Relaxed structures: MnPTe3

Biaxial strain was applied to a sheet of MnPTe3 in its plane. Positive strain is tensile. Only the atoms relaxed in the strained cells.

A sheet of MnPTe3, spin-polarized, relaxed in LDA (GPAW):
10
Lattice="6.5803 0 0 -3.2901 5.6987 0 0 0 16.6601" pbc="T T F"
Te 2.517 0 6.791
Te -1.259 2.18 6.791
Te 2.031 3.519 6.791
P 0 0 7.239
Mn 3.29 1.9 8.33
Mn 0 3.799 8.33
P 0 0 9.421
Te 4.063 0 9.869
Te 1.259 2.18 9.869
Te -2.031 3.519 9.869

A sheet of MnPTe3, -3% biaxial strain in its plane, spin-polarized, relaxed in LDA (GPAW):
10
Lattice="6.3827 0 0 -3.1913 5.5275 0 0 0 16.6601" pbc="T T F"
Te 2.462 0 6.726
Te -1.231 2.132 6.726
Te 1.96 3.396 6.726
P 0 0 7.236
Mn 3.191 1.843 8.33
Mn 0 3.685 8.33
P 0 0 9.424
Te 3.921 0 9.934
Te 1.231 2.132 9.934
Te -1.96 3.396 9.934

A sheet of MnPTe3, -1.5% biaxial strain in its plane, spin-polarized, relaxed in LDA (GPAW):
10
Lattice="6.4814 0 0 -3.2407 5.613 0 0 0 16.6601" pbc="T T F"
Te 2.488 0 6.761
Te -1.244 2.155 6.761
Te 1.996 3.458 6.761
P 0 0 7.238
Mn 3.241 1.871 8.33
Mn 0 3.742 8.33
P 0 0 9.422
Te 3.993 0 9.899
Te 1.244 2.155 9.899
Te -1.996 3.458 9.899

A sheet of MnPTe3, +1.5% biaxial strain in its plane, spin-polarized, relaxed in LDA (GPAW):
10
Lattice="6.6788 0 0 -3.3394 5.784 0 0 0 16.6601" pbc="T T F"
Te 2.548 0 6.818
Te -1.274 2.207 6.818
Te 2.065 3.577 6.818
P 0 0 7.24
Mn 3.339 1.928 8.33
Mn 0 3.856 8.33
P 0 0 9.42
Te 4.131 0 9.842
Te 1.274 2.207 9.842
Te -2.065 3.577 9.842

A sheet of MnPTe3, +3% biaxial strain in its plane, spin-polarized, relaxed in LDA (GPAW):
10
Lattice="6.7775 0 0 -3.3887 5.8695 0 0 0 16.6601" pbc="T T F"
Te 2.58 0 6.843
Te -1.29 2.234 6.843
Te 2.099 3.635 6.843
P 0 0 7.241
Mn 3.389 1.956 8.33
Mn 0 3.913 8.33
P 0 0 9.419
Te 4.197 0 9.817
Te 1.29 2.234 9.817
Te -2.099 3.635 9.817
